Crystal record: Ba2SrCaTi4O12 (I4/mmm)

This crystal was derived from BaSrTi2O6 (P4/mmm; itself made from SrTiO3 by substitution) by replacing 50% of the Sr by Ca in an ordered pattern.

The geometry is from LDA (Quantum ESPRESSO, 80 Ry cutoff) under symmetry constraints. Single-point runs followed with the hybrid HSE06 (VASP). Values from the machine-learned potential MACE-MPA-0 follow a separate relaxation.

Computing times, on virtual CPUs of a shared Intel Xeon (Granite Rapids) server
Method | k-points | One run
LDA (Quantum ESPRESSO) | 4×4×4 | 3.6 min on 8 CPUs
r2SCAN (our DFT code) | 4×4×4 | not given
HSE06 (VASP) | 2×2×2 | not given
MACE-MPA-0 | n/a | under 1 s on 1 CPU
One run is the wall time to compute the 20-atom cell from scratch, at fixed geometry with those k-points, plus any analysis of its bands, orbitals and charges, which differs between methods.

A machine-learned potential finds that this structure, once disturbed, distorts and gains at least 12 meV per atom.

The crystal is tetragonal (I4/mmm). Its primitive cell in fractional coordinates:
a, b, c = 5.493, 5.493, 8.674 Å; α, β, γ = 108.46°, 108.46°, 90°
O 0.8819 0.8819 0.261
O 0.3791 0.3791 0.261
O 0 0.5 0
O 0.5 0 0
O 0.3791 0.8819 0.261
O 0.8819 0.3791 0.261
O 0.1209 0.1209 0.739
O 0.6181 0.6181 0.739
O 0.25 0.75 0.5
O 0.75 0.25 0.5
O 0.6181 0.1209 0.739
O 0.1209 0.6181 0.739
Ti 0.1282 0.6282 0.2563
Ti 0.6282 0.1282 0.2563
Ti 0.3718 0.8718 0.7437
Ti 0.8718 0.3718 0.7437
Ca 0.25 0.25 0.5
Sr 0.75 0.75 0.5
Ba 0.0003 0.0003 0.0007
Ba 0.4997 0.4997 0.9993

At 0 K, LDA in our DFT code finds it unstable, with imaginary vibration at the zone centre (down to 123i cm⁻¹).

Property | LDA | HSE06 | MACE-MPA-0
Band gap (eV) | 1.85 | 3.29 | n/a
Formation energy (eV/atom) | −3.527 | n/a | −3.242
Volume per atom (Å³) | 11.70 | n/a | 12.55

In LDA the gap is nearly direct in this ordered cell.